Relaxed structures: Cu2HgSiSe4

In Cu2HgSiSe4, every Cu atom was replaced by Li, Ag or Au. Each began in the structure of Cu2HgSiSe4, and the atoms and the lattice relaxed within its symmetry.

Cu2HgSiSe4 (Pmn21), relaxed in r2SCAN (VASP):
{"group": "Pmn2_1", "cell": {"a": 8.047, "b": 6.806, "c": 6.592}, "sites": [["Cu", "4b", 0.2489, 0.1738, 0.5015], ["Hg", "2a", 0, 0.3509, 0.9992], ["Se", "2a", 0, 0.3505, 0.5942], ["Se", "2a", 0, 0.712, 0.1596], ["Se", "4b", 0.2264, 0.8423, 0.6374], ["Si", "2a", 0, 0.6785, 0.5079]]}

Cu2HgSiSe4 (Pmn21), relaxed in PBEsol (VASP):
{"group": "Pmn2_1", "cell": {"a": 7.998, "b": 6.765, "c": 6.544}, "sites": [["Cu", "4b", 0.2482, 0.1737, 0.5012], ["Hg", "2a", 0, 0.3522, 0.0009], ["Se", "2a", 0, 0.3464, 0.5957], ["Se", "2a", 0, 0.714, 0.1557], ["Se", "4b", 0.2287, 0.8441, 0.638], ["Si", "2a", 0, 0.6776, 0.508]]}

Au2HgSiSe4 (Pmn21), relaxed in PBEsol (VASP):
{"group": "Pmn2_1", "cell": {"a": 8.008, "b": 7.261, "c": 6.776}, "sites": [["Au", "4b", 0.2078, 0.2486, 0.4448], ["Hg", "2a", 0, 0.3547, 0.0971], ["Se", "2a", 0, 0.4064, 0.6601], ["Se", "2a", 0, 0.7086, 0.1676], ["Se", "4b", 0.2267, 0.8655, 0.6086], ["Si", "2a", 0, 0.6909, 0.5072]]}
